Relaxed structures: MgZnSSe

One point defect at a time was put into MgZnSSe: Mg vacancy; S vacancy; Mg-on-Zn antisite. The perfect cell has 32 atoms. Its lattice was held, and the atoms relaxed.

A neutral Mg vacancy in MgZnSSe (P63mc), 32-atom cell, spin-polarized, relaxed in r2SCAN (VASP):
{"group": "P3m1", "cell": {"a": 8.03, "c": 13.016}, "sites": [["Mg", "1a", 0, 0, 0.9932], ["Mg", "3d", 0, 0.5, 0.9919], ["Mg", "3d", 0.5005, 0.0009, 0.4924], ["S", "1b", "1/3", "2/3", 0.9348], ["S", "1c", "2/3", "1/3", 0.4346], ["S", "3d", 0.169, 0.338, 0.4351], ["S", "3d", 0.3325, 0.1662, 0.9349], ["Se", "1a", 0, 0, 0.1921], ["Se", "1a", 0, 0, 0.6832], ["Se", "3d", 0.0001, 0.5001, 0.1907], ["Se", "3d", 0.5007, 0.0014, 0.6924], ["Zn", "1b", "1/3", "2/3", 0.7551], ["Zn", "1c", "2/3", "1/3", 0.256], ["Zn", "3d", 0.1666, 0.3331, 0.2604], ["Zn", "3d", 0.3244, 0.1622, 0.755]]}

A neutral Mg vacancy in MgZnSSe (P63mc), 32-atom cell, spin-polarized, relaxed in PBEsol (VASP) (doubtful):
{"group": "P3m1", "cell": {"a": 8.009, "c": 12.976}, "sites": [["Mg", "1a", 0, 0, 0.9916], ["Mg", "3d", 0, 0.5, 0.9919], ["Mg", "3d", 0.0041, 0.5021, 0.4886], ["S", "1b", "1/3", "2/3", 0.934], ["S", "1c", "2/3", "1/3", 0.4351], ["S", "3d", 0.162, 0.3239, 0.4375], ["S", "3d", 0.3331, 0.1665, 0.934], ["Se", "1a", 0, 0, 0.1919], ["Se", "1a", 0, 0, 0.6787], ["Se", "3d", 0.0009, 0.5004, 0.1924], ["Se", "3d", 0.5008, 0.0016, 0.6916], ["Zn", "1b", "1/3", "2/3", 0.7542], ["Zn", "1c", "2/3", "1/3", 0.2577], ["Zn", "3d", 0.1662, 0.3323, 0.2643], ["Zn", "3d", 0.3216, 0.1608, 0.7543]]}

A neutral S vacancy in MgZnSSe (P63mc), 32-atom cell, relaxed in r2SCAN (VASP):
{"group": "P3m1", "cell": {"a": 8.03, "c": 13.016}, "sites": [["Mg", "1c", "2/3", "1/3", 0.4893], ["Mg", "1c", "2/3", "1/3", 0.9946], ["Mg", "3d", 0.1611, 0.3221, 0.981], ["Mg", "3d", 0.1659, 0.3317, 0.4981], ["S", "1b", "1/3", "2/3", 0.4338], ["S", "3d", 0.3305, 0.1653, 0.434], ["S", "3d", 0.5013, 0.0025, 0.9339], ["Se", "1c", "2/3", "1/3", 0.1927], ["Se", "1c", "2/3", "1/3", 0.6881], ["Se", "3d", 0.16, 0.32, 0.6999], ["Se", "3d", 0.165, 0.3301, 0.1832], ["Zn", "1a", 0, 0, 0.8069], ["Zn", "1b", "1/3", "2/3", 0.2502], ["Zn", "3d", 0.0017, 0.5008, 0.7525], ["Zn", "3d", 0.3302, 0.1651, 0.2539]]}

A neutral S vacancy in MgZnSSe (P63mc), 32-atom cell, relaxed in PBEsol (VASP):
{"group": "P3m1", "cell": {"a": 8.009, "c": 12.976}, "sites": [["Mg", "1c", "2/3", "1/3", 0.4883], ["Mg", "1c", "2/3", "1/3", 0.9958], ["Mg", "3d", 0.1581, 0.3162, 0.9792], ["Mg", "3d", 0.1661, 0.3322, 0.4981], ["S", "1b", "1/3", "2/3", 0.4326], ["S", "3d", 0.33, 0.165, 0.4336], ["S", "3d", 0.5011, 0.0023, 0.9345], ["Se", "1c", "2/3", "1/3", 0.1945], ["Se", "1c", "2/3", "1/3", 0.6885], ["Se", "3d", 0.1602, 0.3204, 0.7013], ["Se", "3d", 0.165, 0.3299, 0.183], ["Zn", "1a", 0, 0, 0.8026], ["Zn", "1b", "1/3", "2/3", 0.2491], ["Zn", "3d", 0, 0.5, 0.7544], ["Zn", "3d", 0.3292, 0.1646, 0.2538]]}

A neutral Mg-on-Zn antisite in MgZnSSe (P63mc), 32-atom cell, relaxed in r2SCAN (VASP):
{"group": "P3m1", "cell": {"a": 8.03, "c": 13.016}, "sites": [["Mg", "1a", 0, 0, 0.757], ["Mg", "1c", "2/3", "1/3", 0.4935], ["Mg", "1c", "2/3", "1/3", 0.9922], ["Mg", "3d", 0.1672, 0.3344, 0.491], ["Mg", "3d", 0.1676, 0.3351, 0.9946], ["S", "1a", 0, 0, 0.9424], ["S", "1b", "1/3", "2/3", 0.4339], ["S", "3d", 0.0004, 0.5002, 0.935], ["S", "3d", 0.3339, 0.167, 0.4351], ["Se", "1c", "2/3", "1/3", 0.1907], ["Se", "1c", "2/3", "1/3", 0.6921], ["Se", "3d", 0.1668, 0.3336, 0.1923], ["Se", "3d", 0.1703, 0.3406, 0.6886], ["Zn", "1b", "1/3", "2/3", 0.2554], ["Zn", "3d", 0.0009, 0.5005, 0.7552], ["Zn", "3d", 0.334, 0.167, 0.2556]]}

A neutral Mg-on-Zn antisite in MgZnSSe (P63mc), 32-atom cell, relaxed in PBEsol (VASP):
{"group": "P3m1", "cell": {"a": 8.009, "c": 12.976}, "sites": [["Mg", "1a", 0, 0, 0.7571], ["Mg", "1c", "2/3", "1/3", 0.4936], ["Mg", "1c", "2/3", "1/3", 0.9918], ["Mg", "3d", 0.1672, 0.3344, 0.4906], ["Mg", "3d", 0.1677, 0.3354, 0.9947], ["S", "1a", 0, 0, 0.943], ["S", "1b", "1/3", "2/3", 0.4334], ["S", "3d", 0.0005, 0.5003, 0.9345], ["S", "3d", 0.3341, 0.167, 0.4346], ["Se", "1c", "2/3", "1/3", 0.1911], ["Se", "1c", "2/3", "1/3", 0.6929], ["Se", "3d", 0.1668, 0.3336, 0.1931], ["Se", "3d", 0.1709, 0.3418, 0.6888], ["Zn", "1b", "1/3", "2/3", 0.2555], ["Zn", "3d", 0.001, 0.5005, 0.7553], ["Zn", "3d", 0.3342, 0.1671, 0.2557]]}
